Relaxed structures: La8SiBi5

One point defect at a time was put into La8SiBi5: Bi vacancy (site 1 of 2); Si-on-Bi antisite (site 2 of 2); O interstitial. The perfect cell has 28 atoms. Its lattice was held, and the atoms relaxed.

A neutral Bi vacancy (site 1 of 2) in La8SiBi5 (I-4), 28-atom cell, relaxed in r2SCAN:
{"group": "P-4", "cell": {"a": 9.762, "c": 9.86}, "sites": [["Bi", "1a", 0, 0, 0], ["Bi", "4h", 0.1175, 0.2495, 0.6286], ["Bi", "4h", 0.2545, 0.6165, 0.867], ["La", "4h", 0.0688, 0.3231, 0.9528], ["La", "4h", 0.0725, 0.2007, 0.3018], ["La", "4h", 0.1841, 0.568, 0.5367], ["La", "4h", 0.2966, 0.5736, 0.196], ["Si", "2g", 0, 0.5, 0.2515]]}

A neutral Bi vacancy (site 1 of 2) in La8SiBi5 (I-4), 28-atom cell, relaxed in PBEsol:
{"group": "P-4", "cell": {"a": 9.617, "c": 9.678}, "sites": [["Bi", "1a", 0, 0, 0], ["Bi", "4h", 0.1158, 0.2489, 0.6292], ["Bi", "4h", 0.2566, 0.6168, 0.8646], ["La", "4h", 0.0679, 0.3262, 0.9551], ["La", "4h", 0.0733, 0.1979, 0.3005], ["La", "4h", 0.1802, 0.5679, 0.5335], ["La", "4h", 0.2984, 0.5776, 0.1946], ["Si", "2g", 0, 0.5, 0.2519]]}

A neutral Si-on-Bi antisite (site 2 of 2) in La8SiBi5 (I-4), 28-atom cell, relaxed in r2SCAN:
28
Lattice="9.7617 0 0 0 9.7617 0 0 0 9.8601" pbc="T T T"
Si 0.035 9.733 0.076
La 0.691 6.793 0.51
La 9.056 2.909 0.636
Bi 2.453 3.68 1.176
Bi 7.349 6.047 1.214
La 5.662 3.098 2
La 4.213 6.542 2.027
Bi 4.804 9.731 2.495
La 1.567 0.704 2.98
La 8.028 9.257 2.961
Si 8.537 2.444 3.666
Bi 1.139 7.295 3.76
La 1.884 4.178 4.378
La 7.868 5.385 4.402
Si 4.85 4.907 4.901
La 5.622 1.975 5.406
La 4.164 7.854 5.458
Bi 7.279 8.587 6.126
Bi 2.477 1.209 6.162
La 9.024 1.804 6.631
La 0.634 8.111 7.003
Bi 0.049 4.887 7.399
La 3.213 4.221 7.825
La 6.664 5.582 7.843
Bi 6.087 2.415 8.639
Bi 3.73 7.343 8.682
La 2.973 0.677 9.39
La 6.848 9.061 9.366

A neutral Si-on-Bi antisite (site 2 of 2) in La8SiBi5 (I-4), 28-atom cell, relaxed in PBEsol:
28
Lattice="9.6175 0 0 0 9.6175 0 0 0 9.6779" pbc="T T T"
Si 0.017 9.615 0.029
La 0.703 6.694 0.495
La 8.905 2.906 0.617
Bi 2.407 3.644 1.141
Bi 7.254 5.973 1.191
La 5.562 3.091 2.005
La 4.148 6.439 2.003
Bi 4.741 9.596 2.44
La 1.534 0.71 2.897
La 7.932 9.111 2.886
Si 8.422 2.415 3.626
Bi 1.116 7.184 3.692
La 1.822 4.086 4.307
La 7.771 5.335 4.335
Si 4.781 4.818 4.813
La 5.572 1.914 5.289
La 4.089 7.747 5.342
Bi 2.465 1.17 6.03
Bi 7.174 8.437 5.998
La 8.915 1.724 6.584
La 0.647 7.983 6.879
Bi 0.027 4.8 7.282
La 3.177 4.158 7.651
La 6.518 5.494 7.694
Bi 5.993 2.37 8.493
Bi 3.676 7.245 8.524
La 2.943 0.691 9.218
La 6.716 8.913 9.192

A neutral O interstitial in La8SiBi5 (I-4), 28-atom cell, relaxed in r2SCAN:
29
Lattice="9.7617 0 0 0 9.7617 0 0 0 9.8601" pbc="T T T"
La 8.989 2.651 0.466
La 0.671 6.687 0.466
Bi 7.328 5.981 1.133
O 7.326 1.106 1.18
Bi 2.429 3.527 1.15
La 5.721 2.74 1.824
La 4.214 6.351 1.977
Bi 4.702 9.488 2.533
La 7.985 9.291 2.815
La 1.655 0.599 2.951
Bi 1.108 7.224 3.653
Bi 8.692 2.566 3.799
La 7.782 5.599 4.34
La 1.95 4.151 4.41
Si 4.874 4.899 4.908
La 5.513 1.944 5.244
La 4.123 7.786 5.455
Bi 2.458 1.123 6.085
Bi 7.252 8.619 6.082
La 0.65 8.007 6.832
La 9.096 1.694 6.918
Bi 9.717 4.858 7.367
La 3.094 4.152 7.741
La 6.592 5.581 7.807
Bi 5.951 2.466 8.394
Bi 3.71 7.245 8.672
La 2.972 0.592 9.267
La 6.796 9.234 9.414
Si 0.116 9.55 9.591

A neutral O interstitial in La8SiBi5 (I-4), 28-atom cell, relaxed in PBEsol:
29
Lattice="9.6175 0 0 0 9.6175 0 0 0 9.6779" pbc="T T T"
La 8.842 2.647 0.434
La 0.681 6.564 0.457
Bi 2.382 3.477 1.118
Bi 7.227 5.886 1.103
O 7.21 1.098 1.157
La 5.63 2.728 1.811
La 4.152 6.238 1.96
Bi 4.639 9.344 2.48
La 7.901 9.142 2.753
La 1.601 0.577 2.856
Bi 1.097 7.102 3.603
Bi 8.566 2.545 3.723
La 1.915 4.064 4.329
La 7.681 5.543 4.273
Si 4.804 4.823 4.826
La 5.454 1.898 5.132
La 4.042 7.689 5.351
Bi 2.432 1.1 5.958
Bi 7.133 8.514 5.967
La 0.636 7.909 6.736
La 8.964 1.654 6.8
Bi 9.572 4.786 7.217
La 3.061 4.087 7.582
La 6.48 5.504 7.637
Bi 5.866 2.426 8.242
Bi 3.652 7.14 8.522
La 2.948 0.597 9.106
La 6.662 9.07 9.246
Si 0.114 9.41 9.463
